Relaxed structures: CrNbS4

Hydrostatic pressure was applied to CrNbS4. The atoms and the lattice relaxed at each pressure.

CrNbS4 (P-6m2), at 2 GPa, relaxed in rVV10 (doubtful):
{"group": "P-6m2", "cell": {"a": 3.22, "c": 11.833}, "sites": [["Cr", "1f", "2/3", "1/3", 0.5], ["Nb", "1c", "1/3", "2/3", 0], ["S", "2h", "1/3", "2/3", 0.3787], ["S", "2i", "2/3", "1/3", 0.1371]]}

CrNbS4 (P-6m2), at 4 GPa, relaxed in rVV10 (doubtful):
{"group": "P-6m2", "cell": {"a": 3.201, "c": 11.618}, "sites": [["Cr", "1f", "2/3", "1/3", 0.5], ["Nb", "1c", "1/3", "2/3", 0], ["S", "2h", "1/3", "2/3", 0.3767], ["S", "2i", "2/3", "1/3", 0.1397]]}

CrNbS4 (P-6m2), at 6 GPa, relaxed in rVV10 (doubtful):
{"group": "P-6m2", "cell": {"a": 3.182, "c": 11.468}, "sites": [["Cr", "1f", "2/3", "1/3", 0.5], ["Nb", "1c", "1/3", "2/3", 0], ["S", "2h", "1/3", "2/3", 0.3752], ["S", "2i", "2/3", "1/3", 0.1417]]}

CrNbS4 (P-6m2), at 8 GPa, relaxed in rVV10 (doubtful):
{"group": "P-6m2", "cell": {"a": 3.165, "c": 11.349}, "sites": [["Cr", "1f", "2/3", "1/3", 0.5], ["Nb", "1c", "1/3", "2/3", 0], ["S", "2h", "1/3", "2/3", 0.374], ["S", "2i", "2/3", "1/3", 0.1434]]}
